Relaxed structures: La2Cu2P3

One point defect at a time was put into La2Cu2P3: Cu vacancy (5-fold site); La vacancy (10-fold site). The perfect cell has 28 atoms. Its lattice was held, and the atoms relaxed.

La2Cu2P3 (P-1), relaxed in r2SCAN:
{"group": "P-1", "cell": {"a": 4.098, "b": 7.918, "c": 9.351, "alpha": 91.65, "beta": 102.66, "gamma": 105.0}, "sites": [["Cu", "2i", 0.0575, 0.9736, 0.1416], ["Cu", "2i", 0.2764, 0.7309, 0.822], ["La", "2i", 0.331, 0.2252, 0.4368], ["La", "2i", 0.396, 0.635, 0.1572], ["P", "2i", 0.0517, 0.4827, 0.6207], ["P", "2i", 0.1534, 0.2584, 0.0483], ["P", "2i", 0.3562, 0.0059, 0.7063]]}

La2Cu2P3 (P-1), relaxed in PBEsol:
{"group": "P-1", "cell": {"a": 4.041, "b": 7.82, "c": 9.213, "alpha": 91.54, "beta": 102.67, "gamma": 104.97}, "sites": [["Cu", "2i", 0.0573, 0.9715, 0.1435], ["Cu", "2i", 0.2714, 0.7242, 0.8188], ["La", "2i", 0.3326, 0.2274, 0.4381], ["La", "2i", 0.3954, 0.6334, 0.1576], ["P", "2i", 0.0511, 0.4803, 0.6219], ["P", "2i", 0.1537, 0.2574, 0.0499], ["P", "2i", 0.3568, 0.0047, 0.7085]]}

A neutral Cu vacancy (5-fold site) in La2Cu2P3 (P-1), 28-atom cell, relaxed in r2SCAN:
27
Lattice="-7.648 2.0488 -0.0112 0 8.1951 0 -0.8141 -2.0488 -9.0879" pbc="T T T"
P -2.771 2.054 -8.665
P -2.745 6.141 -8.633
Cu -8.169 4.095 -7.783
La -5.609 2.014 -7.671
La -5.602 6.178 -7.685
Cu -2.578 0.005 -7.532
Cu -2.623 4.092 -7.51
P -8.179 2.17 -6.32
P -8.191 6.028 -6.338
P -4.459 -0.012 -5.653
P -4.466 4.108 -5.664
La -2.131 6.146 -5.236
La -2.235 2.048 -5.062
La -6.288 2.064 -3.959
La -6.311 6.132 -4.005
P -4.016 4.127 -3.469
P -4.036 8.169 -3.464
P -0.303 6.145 -2.671
P -0.275 2.05 -2.624
Cu -5.714 4.116 -1.639
Cu -5.761 8.177 -1.648
La -2.901 2.031 -1.429
La -2.927 6.164 -1.438
Cu -0.333 4.109 -1.297
Cu -0.297 -0.009 -1.218
P -5.684 2.049 -0.544
P -5.74 6.146 -0.435

A neutral Cu vacancy (5-fold site) in La2Cu2P3 (P-1), 28-atom cell, relaxed in PBEsol:
27
Lattice="-7.5544 2.0204 -0.0022 0 8.0817 0 -0.7937 -2.0204 -8.9536" pbc="T T T"
P -2.722 2.024 -8.513
P -2.689 6.057 -8.489
Cu -8.044 4.038 -7.654
La -5.514 1.988 -7.554
La -5.508 6.092 -7.567
Cu -2.65 0.002 -7.345
Cu -2.681 4.04 -7.335
P -8.097 5.961 -6.261
P -8.085 2.124 -6.24
P -4.401 -0.01 -5.59
P -4.42 4.051 -5.598
La -2.107 6.061 -5.118
La -2.201 2.021 -4.976
La -6.214 6.051 -3.953
La -6.188 2.032 -3.913
P -3.933 4.071 -3.407
P -3.95 8.054 -3.402
P -0.251 2.019 -2.576
P -0.278 6.063 -2.614
Cu -5.626 8.062 -1.651
Cu -5.584 4.061 -1.644
La -2.868 2.004 -1.404
La -2.892 6.077 -1.406
Cu -0.34 4.05 -1.288
Cu -0.312 -0.01 -1.229
P -5.63 2.021 -0.543
P -5.67 6.06 -0.441

A neutral La vacancy (10-fold site) in La2Cu2P3 (P-1), 28-atom cell, relaxed in r2SCAN:
27
Lattice="-7.648 2.0488 -0.0112 0 8.1951 0 -0.8141 -2.0488 -9.0879" pbc="T T T"
P -2.716 6.137 -8.711
P -2.707 2.055 -8.63
Cu -8.102 4.111 -7.822
Cu -8.212 8.193 -7.709
La -5.504 2.059 -7.648
La -5.481 6.131 -7.639
Cu -2.663 4.164 -7.452
Cu -2.709 -0.09 -7.399
P -8.195 2.078 -6.502
P -8.157 6.131 -6.48
P -4.476 0.025 -5.63
P -4.479 4.064 -5.629
La -2.211 2.063 -5.134
La -6.362 2.017 -4.037
La -6.299 6.175 -4.002
P -4.049 8.253 -3.456
P -4.128 4.047 -3.445
P -0.324 2.061 -2.652
P -7.814 8.182 -2.537
Cu -5.801 4.067 -1.623
La -2.874 6.142 -1.642
Cu -5.657 8.223 -1.602
La -2.961 2.058 -1.452
Cu -0.297 0.023 -1.3
Cu -0.309 4.073 -1.282
P -5.682 6.146 -0.48
P -5.753 2.046 -0.396

A neutral La vacancy (10-fold site) in La2Cu2P3 (P-1), 28-atom cell, relaxed in PBEsol:
27
Lattice="-7.5544 2.0204 -0.0022 0 8.0817 0 -0.7937 -2.0204 -8.9536" pbc="T T T"
P -2.677 6.052 -8.566
P -2.658 2.024 -8.474
Cu -7.974 4.055 -7.686
Cu -8.084 8.082 -7.596
La -5.424 2.027 -7.535
La -5.415 6.05 -7.527
Cu -2.716 -0.084 -7.269
Cu -2.687 4.109 -7.3
P -8.098 2.039 -6.4
P -8.07 6.059 -6.376
P -4.425 0.018 -5.557
P -4.428 4.014 -5.561
La -2.181 2.031 -5.051
La -6.262 1.989 -3.974
La -6.201 6.087 -3.938
P -4.053 3.991 -3.382
P -3.964 8.136 -3.393
P -0.311 2.031 -2.612
P -7.7 8.07 -2.474
Cu -5.694 4.012 -1.616
La -2.84 6.052 -1.588
Cu -5.529 8.106 -1.6
La -2.931 2.034 -1.424
Cu -0.318 0.033 -1.3
Cu -0.319 4.007 -1.27
P -5.614 6.062 -0.48
P -5.692 2.015 -0.403
